Relaxed structures: CuWO4

A uniaxial stress strained CuWO4 along [010]. Positive strain is tensile. The atoms and the rest of the lattice relaxed, so that the only stress is the imposed one.

CuWO4 (P-1), -1% uniaxial strain along [010], spin-polarized, relaxed in PBE (VASP):
{"group": "P-1", "cell": {"a": 4.865, "b": 4.89, "c": 6.088, "alpha": 86.91, "beta": 79.78, "gamma": 85.97}, "sites": [["Cu", "2i", 0.4924, 0.7503, 0.653], ["O", "2i", 0.2126, 0.5694, 0.8777], ["O", "2i", 0.2129, 0.0489, 0.0798], ["O", "2i", 0.2451, 0.5646, 0.3388], ["O", "2i", 0.2661, 0.097, 0.6196], ["W", "2i", 0.0203, 0.7428, 0.1676]]}

CuWO4 (P-1), -0.5% uniaxial strain along [010], spin-polarized, relaxed in PBE (VASP):
{"group": "P-1", "cell": {"a": 4.859, "b": 4.915, "c": 6.071, "alpha": 86.84, "beta": 79.88, "gamma": 85.8}, "sites": [["Cu", "2i", 0.4916, 0.7502, 0.6524], ["O", "2i", 0.2121, 0.5693, 0.8773], ["O", "2i", 0.2128, 0.0477, 0.0806], ["O", "2i", 0.2457, 0.5646, 0.3394], ["O", "2i", 0.2663, 0.0975, 0.6199], ["W", "2i", 0.0208, 0.7428, 0.1671]]}

CuWO4 (P-1), +0.5% uniaxial strain along [010], spin-polarized, relaxed in PBE (VASP):
{"group": "P-1", "cell": {"a": 4.848, "b": 4.964, "c": 6.04, "alpha": 86.71, "beta": 80.02, "gamma": 85.45}, "sites": [["Cu", "2i", 0.4899, 0.7498, 0.651], ["O", "2i", 0.211, 0.5692, 0.8764], ["O", "2i", 0.2127, 0.0451, 0.0822], ["O", "2i", 0.2469, 0.5647, 0.3405], ["O", "2i", 0.2668, 0.0987, 0.6205], ["W", "2i", 0.0218, 0.7426, 0.1662]]}

CuWO4 (P-1), +1% uniaxial strain along [010], spin-polarized, relaxed in PBE (VASP):
{"group": "P-1", "cell": {"a": 4.844, "b": 4.989, "c": 6.025, "alpha": 86.64, "beta": 80.07, "gamma": 85.26}, "sites": [["Cu", "2i", 0.489, 0.7496, 0.6503], ["O", "2i", 0.2105, 0.5692, 0.8759], ["O", "2i", 0.2127, 0.0437, 0.083], ["O", "2i", 0.2475, 0.5646, 0.3409], ["O", "2i", 0.2671, 0.0994, 0.6209], ["W", "2i", 0.0224, 0.7425, 0.1657]]}

CuWO4 (P-1), +1% uniaxial strain along [010], other dimensions held, spin-polarized, relaxed in PBE (VASP):
{"group": "P-1", "cell": {"a": 4.854, "b": 4.989, "c": 6.054, "alpha": 86.75, "beta": 79.96, "gamma": 85.59}, "sites": [["Cu", "2i", 0.4902, 0.7499, 0.651], ["O", "2i", 0.2105, 0.5699, 0.8763], ["O", "2i", 0.212, 0.0443, 0.0825], ["O", "2i", 0.2463, 0.5644, 0.3389], ["O", "2i", 0.2676, 0.0999, 0.6214], ["W", "2i", 0.0218, 0.7425, 0.1657]]}
